Relaxed structures: NaGaO2

In NaGaO2, one Na atom in 8 was replaced by Li or Mg. All runs used one cell of 32 atoms, in which the atoms and the lattice relaxed.

NaGaO2 (I-42d), relaxed in PBEsol+D3(BJ) (GPAW):
{"group": "I-42d", "cell": {"a": 5.256, "c": 7.434}, "sites": [["Ga", "4b", 0, 0, 0.5], ["Na", "4a", 0, 0, 0], ["O", "8d", 0.1871, 0.75, 0.625]]}

Li substituting for Na in NaGaO2 (I-42d), 1 in 8, relaxed in r2SCAN (VASP):
{"group": "I-4", "cell": {"a": 7.223, "c": 15.52}, "sites": [["Ga", "4e", 0, 0, 0.2495], ["Ga", "4f", 0, 0.5, 0.0048], ["Ga", "8g", 0.2463, 0.7466, 0.8733], ["Li", "2d", 0, 0.5, 0.75], ["Na", "2a", 0, 0, 0], ["Na", "2b", 0, 0, 0.5], ["Na", "2c", 0, 0.5, 0.25], ["Na", "8g", 0.2437, 0.2533, 0.872], ["O", "8g", 0.034, 0.718, 0.4333], ["O", "8g", 0.035, 0.2143, 0.1869], ["O", "8g", 0.0361, 0.2268, 0.6945], ["O", "8g", 0.037, 0.7124, 0.9402]]}

Li substituting for Na in NaGaO2 (I-42d), 1 in 8, relaxed in PBEsol (VASP):
{"group": "I-4", "cell": {"a": 7.233, "c": 15.579}, "sites": [["Ga", "4e", 0, 0, 0.2495], ["Ga", "4f", 0, 0.5, 0.0045], ["Ga", "8g", 0.2465, 0.7467, 0.8734], ["Li", "2d", 0, 0.5, 0.75], ["Na", "2a", 0, 0, 0], ["Na", "2b", 0, 0, 0.5], ["Na", "2c", 0, 0.5, 0.25], ["Na", "8g", 0.2437, 0.2531, 0.8717], ["O", "8g", 0.0347, 0.717, 0.4335], ["O", "8g", 0.0358, 0.2136, 0.187], ["O", "8g", 0.0368, 0.2261, 0.6945], ["O", "8g", 0.0376, 0.7118, 0.94]]}

Mg substituting for Na in NaGaO2 (I-42d), 1 in 8, relaxed in r2SCAN (VASP):
{"group": "I-4", "cell": {"a": 7.182, "c": 15.946}, "sites": [["Ga", "4e", 0, 0, 0.249], ["Ga", "4f", 0, 0.5, 0.0038], ["Ga", "8g", 0.2458, 0.7493, 0.8738], ["Mg", "2d", 0, 0.5, 0.75], ["Na", "2a", 0, 0, 0], ["Na", "2b", 0, 0, 0.5], ["Na", "2c", 0, 0.5, 0.25], ["Na", "8g", 0.249, 0.2498, 0.875], ["O", "8g", 0.0338, 0.215, 0.1878], ["O", "8g", 0.0346, 0.7119, 0.9386], ["O", "8g", 0.0356, 0.7187, 0.434], ["O", "8g", 0.0367, 0.2379, 0.6973]]}

Mg substituting for Na in NaGaO2 (I-42d), 1 in 8, relaxed in PBEsol (VASP):
{"group": "I-4", "cell": {"a": 7.209, "c": 15.894}, "sites": [["Ga", "4e", 0, 0, 0.2484], ["Ga", "4f", 0, 0.5, 0.0037], ["Ga", "8g", 0.246, 0.7491, 0.8739], ["Mg", "2d", 0, 0.5, 0.75], ["Na", "2a", 0, 0, 0], ["Na", "2b", 0, 0, 0.5], ["Na", "2c", 0, 0.5, 0.25], ["Na", "8g", 0.2492, 0.2499, 0.8749], ["O", "8g", 0.0344, 0.2147, 0.1875], ["O", "8g", 0.0351, 0.7112, 0.9384], ["O", "8g", 0.0364, 0.718, 0.4341], ["O", "8g", 0.0374, 0.2367, 0.6975]]}

Mg substituting for Na in NaGaO2 (I-42d), 1 in 8, relaxed in PBEsol+D3(BJ) (GPAW):
{"group": "I-4", "cell": {"a": 7.326, "c": 15.257}, "sites": [["Ga", "4e", 0, 0, 0.2491], ["Ga", "4f", 0, 0.5, 0.0049], ["Ga", "8g", 0.2459, 0.7488, 0.8736], ["Mg", "2d", 0, 0.5, 0.75], ["Na", "2a", 0, 0, 0], ["Na", "2b", 0, 0, 0.5], ["Na", "2c", 0, 0.5, 0.25], ["Na", "8g", 0.2489, 0.2508, 0.8737], ["O", "8g", 0.0291, 0.7157, 0.9384], ["O", "8g", 0.0295, 0.2198, 0.1878], ["O", "8g", 0.0307, 0.7239, 0.4335], ["O", "8g", 0.0337, 0.2406, 0.6985]]}
